Crystal record: ScPdAuZn (F-43m)

The starting structure is a calculated one from the Open Quantum Materials Database.

The geometry is from r2SCAN (our DFT code, 500 eV cutoff) under symmetry constraints. Values from the hybrid HSE06 (our DFT code) follow a separate relaxation.

Computing times, on virtual CPUs of a shared Intel Xeon server
Method | k-points | One run
r2SCAN (our DFT code) | 11×11×11 | 58 s on 1 CPU
r2SCAN (VASP) | 11×11×11 | not given
mBEEF (VASP) | 11×11×11 | not given
LAK (VASP) | 11×11×11 | not given
HSE03+SOC (our DFT code) | 9×9×9 | 2.5 min on 16 CPUs
HSE06 (our DFT code) | 9×9×9 | 56 s on 6 CPUs
One run is the wall time to compute the 4-atom cell from scratch, at fixed geometry with those k-points, plus any analysis of its bands, orbitals and charges, which differs between methods.

The plasma energy is the unscreened one, from the bands' slopes on the Fermi surface, which was sampled on a fine grid of its own, and not on the k-mesh. It is not the plasmon's energy, which is shifted by transitions between bands. Among metals that have been measured, Drude fits to optical data mostly come within 10% of such values for simple and noble metals. They are up to about 40% lower for transition metals and their compounds, and lower still for strongly correlated ones. Spin-orbit coupling can matter with Au: in tests on metals with 5d elements, it lowered the plasma energy by 5% typically and 17% at most. The product ρλ of resistivity and mean free path follows from the Fermi surface alone, which was sampled on a fine grid of its own, and not on the k-mesh. It assumes one mean free path λ for all electrons, and gives neither ρ nor λ by itself. The smaller it is, the less resistivity a thin film's or wire's surfaces add. As a guide to real films it is rough: among metals that have been measured, fits to resistivity against thickness match it for some, and are larger for most, at times tenfold. Spin-orbit coupling can matter with Au: in tests on W and Pt, it raised ρλ by 10 to 25%. HSE06 tends to make a metal's bands too wide and its moments too large, so a GGA is often nearer to measurement.

The crystal is cubic (F-43m). Its primitive cell in fractional coordinates:
a, b, c = 4.54, 4.54, 4.54 Å; α, β, γ = 60°, 60°, 60°
Sc 0 0 0
Zn 0.5 0.5 0.5
Pd 0.75 0.75 0.75
Au 0.25 0.25 0.25

Formation energy (eV/atom): r2SCAN gives −0.722, HSE06 gives −0.781
Volume per atom (Å³): r2SCAN gives 16.54, HSE06 gives 16.77
Drude plasma energy (mean over directions), in eV: r2SCAN gives 6.37
Resistivity times mean free path, ρλ (mean over directions), in 10⁻¹⁶ Ω m²: r2SCAN gives 9.40

It has no band gap in r2SCAN. It has none in HSE03+SOC or HSE06 either.

At 0 K, PBEsol in our DFT code finds an imaginary vibration in a supercell of 256 atoms, which may only come from too few k-points, though HSE06 finds no imaginary vibration at the zone centre.